Relaxed structures: CuAsSe4

Shear strain was applied to CuAsSe4 between [100] and [010]. The strain is the decrease of the right angle between them, in hundredths of a radian. Indices refer to the conventional cell of the ordered crystal (C2/m). Only the atoms relaxed in the strained cells.

CuAsSe4 (C2/m), +1.8% shear strain between [100] and [010], relaxed in PBEsol (VASP):
{"group": "P-1", "cell": {"a": 3.756, "b": 6.03, "c": 6.077, "alpha": 64.29, "beta": 72.39, "gamma": 72.89}, "sites": [["As", "1h", 0.5, 0.5, 0.5], ["Cu", "1a", 0, 0, 0], ["Se", "2i", 0.1473, 0.5317, 0.1701], ["Se", "2i", 0.3645, 0.9907, 0.2966]]}

CuAsSe4 (C2/m), +3.6% shear strain between [100] and [010], relaxed in PBEsol (VASP):
{"group": "P-1", "cell": {"a": 3.757, "b": 5.998, "c": 6.065, "alpha": 64.56, "beta": 72.74, "gamma": 73.82}, "sites": [["As", "1h", 0.5, 0.5, 0.5], ["Cu", "1a", 0, 0, 0], ["Se", "2i", 0.1461, 0.5334, 0.1698], ["Se", "2i", 0.3876, 0.9904, 0.2993]]}

CuAsSe4 (C2/m), +5.4% shear strain between [100] and [010], relaxed in PBEsol (VASP):
{"group": "P-1", "cell": {"a": 3.758, "b": 5.967, "c": 6.053, "alpha": 64.82, "beta": 73.09, "gamma": 74.77}, "sites": [["As", "1h", 0.5, 0.5, 0.5], ["Cu", "1a", 0, 0, 0], ["Se", "2i", 0.1438, 0.5336, 0.1701], ["Se", "2i", 0.3931, 0.9902, 0.2998]]}
